Relaxed structures: NbAu2Ag

In NbAu2Ag, every Au atom was replaced by Cu, Zn or Cd. Each began in the structure of NbAu2Ag, and the atoms and the lattice relaxed within its symmetry.

NbAu2Ag (P4/mmm), relaxed in LDA (VASP):
{"group": "P4/mmm", "cell": {"a": 2.854, "c": 8.096}, "sites": [["Ag", "1b", 0, 0, 0.5], ["Au", "2h", 0.5, 0.5, 0.2473], ["Nb", "1a", 0, 0, 0]]}

NbAu2Ag (P4/mmm), relaxed in r2SCAN+SOC (our DFT code):
{"group": "P4/mmm", "cell": {"a": 2.899, "c": 8.231}, "sites": [["Ag", "1b", 0, 0, 0.5], ["Au", "2h", 0.5, 0.5, 0.2452], ["Nb", "1a", 0, 0, 0]]}

NbAu2Ag (P4/mmm), relaxed in mBEEF (VASP):
{"group": "P4/mmm", "cell": {"a": 2.88, "c": 8.208}, "sites": [["Ag", "1b", 0, 0, 0.5], ["Au", "2h", 0.5, 0.5, 0.2432], ["Nb", "1a", 0, 0, 0]]}

NbAu2Ag (P4/mmm), relaxed in HSE06 (our DFT code):
{"group": "P4/mmm", "cell": {"a": 2.901, "c": 8.283}, "sites": [["Ag", "1b", 0, 0, 0.5], ["Au", "2h", 0.5, 0.5, 0.2445], ["Nb", "1a", 0, 0, 0]]}

NbAu2Ag (P4/mmm), relaxed in WC (SIESTA):
{"group": "P4/mmm", "cell": {"a": 2.903, "c": 8.146}, "sites": [["Ag", "1b", 0, 0, 0.5], ["Au", "2h", 0.5, 0.5, 0.2453], ["Nb", "1a", 0, 0, 0]]}

NbCu2Ag (P4/mmm), relaxed in PBEsol (our DFT code):
{"group": "P4/mmm", "cell": {"a": 2.719, "c": 7.74}, "sites": [["Ag", "1b", 0, 0, 0.5], ["Cu", "2h", 0.5, 0.5, 0.254], ["Nb", "1a", 0, 0, 0]]}

NbCu2Ag (P4/mmm), relaxed in LDA (VASP):
{"group": "P4/mmm", "cell": {"a": 2.692, "c": 7.67}, "sites": [["Ag", "1b", 0, 0, 0.5], ["Cu", "2h", 0.5, 0.5, 0.2553], ["Nb", "1a", 0, 0, 0]]}

NbCu2Ag (P4/mmm), relaxed in r2SCAN+SOC (our DFT code):
{"group": "P4/mmm", "cell": {"a": 2.74, "c": 7.799}, "sites": [["Ag", "1b", 0, 0, 0.5], ["Cu", "2h", 0.5, 0.5, 0.2538], ["Nb", "1a", 0, 0, 0]]}

NbCu2Ag (P4/mmm), relaxed in HSE06 (our DFT code):
{"group": "P4/mmm", "cell": {"a": 2.741, "c": 7.96}, "sites": [["Ag", "1b", 0, 0, 0.5], ["Cu", "2h", 0.5, 0.5, 0.2531], ["Nb", "1a", 0, 0, 0]]}

NbCu2Ag (P4/mmm), relaxed in WC (SIESTA):
{"group": "P4/mmm", "cell": {"a": 2.729, "c": 7.747}, "sites": [["Ag", "1b", 0, 0, 0.5], ["Cu", "2h", 0.5, 0.5, 0.2532], ["Nb", "1a", 0, 0, 0]]}

NbZn2Ag (P4/mmm), relaxed in PBEsol (our DFT code):
{"group": "P4/mmm", "cell": {"a": 2.83, "c": 7.659}, "sites": [["Ag", "1b", 0, 0, 0.5], ["Nb", "1a", 0, 0, 0], ["Zn", "2h", 0.5, 0.5, 0.2562]]}

NbZn2Ag (P4/mmm), relaxed in LDA (VASP):
{"group": "P4/mmm", "cell": {"a": 2.808, "c": 7.559}, "sites": [["Ag", "1b", 0, 0, 0.5], ["Nb", "1a", 0, 0, 0], ["Zn", "2h", 0.5, 0.5, 0.2572]]}

NbZn2Ag (P4/mmm), relaxed in r2SCAN+SOC (our DFT code):
{"group": "P4/mmm", "cell": {"a": 2.852, "c": 7.716}, "sites": [["Ag", "1b", 0, 0, 0.5], ["Nb", "1a", 0, 0, 0], ["Zn", "2h", 0.5, 0.5, 0.2562]]}

NbZn2Ag (P4/mmm), relaxed in HSE06 (our DFT code):
{"group": "P4/mmm", "cell": {"a": 2.855, "c": 7.854}, "sites": [["Ag", "1b", 0, 0, 0.5], ["Nb", "1a", 0, 0, 0], ["Zn", "2h", 0.5, 0.5, 0.2533]]}

NbZn2Ag (P4/mmm), relaxed in WC (SIESTA):
{"group": "P4/mmm", "cell": {"a": 2.824, "c": 7.736}, "sites": [["Ag", "1b", 0, 0, 0.5], ["Nb", "1a", 0, 0, 0], ["Zn", "2h", 0.5, 0.5, 0.2556]]}

NbCd2Ag (P4/mmm), relaxed in PBEsol (our DFT code):
{"group": "P4/mmm", "cell": {"a": 2.877, "c": 8.741}, "sites": [["Ag", "1b", 0, 0, 0.5], ["Cd", "2h", 0.5, 0.5, 0.255], ["Nb", "1a", 0, 0, 0]]}

NbCd2Ag (P4/mmm), relaxed in LDA (VASP):
{"group": "P4/mmm", "cell": {"a": 2.847, "c": 8.68}, "sites": [["Ag", "1b", 0, 0, 0.5], ["Cd", "2h", 0.5, 0.5, 0.2557], ["Nb", "1a", 0, 0, 0]]}

NbCd2Ag (P4/mmm), relaxed in r2SCAN+SOC (our DFT code):
{"group": "P4/mmm", "cell": {"a": 2.905, "c": 8.831}, "sites": [["Ag", "1b", 0, 0, 0.5], ["Cd", "2h", 0.5, 0.5, 0.2549], ["Nb", "1a", 0, 0, 0]]}

NbCd2Ag (P4/mmm), relaxed in mBEEF (VASP):
{"group": "P4/mmm", "cell": {"a": 2.903, "c": 8.823}, "sites": [["Ag", "1b", 0, 0, 0.5], ["Cd", "2h", 0.5, 0.5, 0.2533], ["Nb", "1a", 0, 0, 0]]}

NbCd2Ag (P4/mmm), relaxed in HSE06 (our DFT code):
{"group": "P4/mmm", "cell": {"a": 2.963, "c": 8.575}, "sites": [["Ag", "1b", 0, 0, 0.5], ["Cd", "2h", 0.5, 0.5, 0.2538], ["Nb", "1a", 0, 0, 0]]}

NbCd2Ag (P4/mmm), relaxed in WC (SIESTA):
{"group": "P4/mmm", "cell": {"a": 2.909, "c": 8.673}, "sites": [["Ag", "1b", 0, 0, 0.5], ["Cd", "2h", 0.5, 0.5, 0.2546], ["Nb", "1a", 0, 0, 0]]}

NbZn2Ag (P4/mmm), held on the lattice of NbAu2Ag, relaxed in r2SCAN (our DFT code):
{"group": "P4/mmm", "cell": {"a": 2.905, "c": 8.246}, "sites": [["Ag", "1b", 0, 0, 0.5], ["Nb", "1a", 0, 0, 0], ["Zn", "2h", 0.5, 0.5, 0.2491]]}

NbZn2Ag (P4/mmm), held on the lattice of NbAu2Ag, relaxed in PBEsol (our DFT code):
{"group": "P4/mmm", "cell": {"a": 2.878, "c": 8.152}, "sites": [["Ag", "1b", 0, 0, 0.5], ["Nb", "1a", 0, 0, 0], ["Zn", "2h", 0.5, 0.5, 0.2506]]}

NbZn2Ag (P4/mmm), held on the lattice of NbAu2Ag, relaxed in LDA (VASP):
{"group": "P4/mmm", "cell": {"a": 2.854, "c": 8.093}, "sites": [["Ag", "1b", 0, 0, 0.5], ["Nb", "1a", 0, 0, 0], ["Zn", "2h", 0.5, 0.5, 0.2516]]}

NbZn2Ag (P4/mmm), held on the lattice of NbAu2Ag, relaxed in r2SCAN+SOC (our DFT code):
{"group": "P4/mmm", "cell": {"a": 2.9, "c": 8.23}, "sites": [["Ag", "1b", 0, 0, 0.5], ["Nb", "1a", 0, 0, 0], ["Zn", "2h", 0.5, 0.5, 0.2496]]}

NbZn2Ag (P4/mmm), held on the lattice of NbAu2Ag, relaxed in HSE06 (our DFT code):
{"group": "P4/mmm", "cell": {"a": 2.902, "c": 8.276}, "sites": [["Ag", "1b", 0, 0, 0.5], ["Nb", "1a", 0, 0, 0], ["Zn", "2h", 0.5, 0.5, 0.2473]]}

NbZn2Ag (P4/mmm), held on the lattice of NbAu2Ag, relaxed in WC (SIESTA):
{"group": "P4/mmm", "cell": {"a": 2.901, "c": 8.154}, "sites": [["Ag", "1b", 0, 0, 0.5], ["Nb", "1a", 0, 0, 0], ["Zn", "2h", 0.5, 0.5, 0.2507]]}
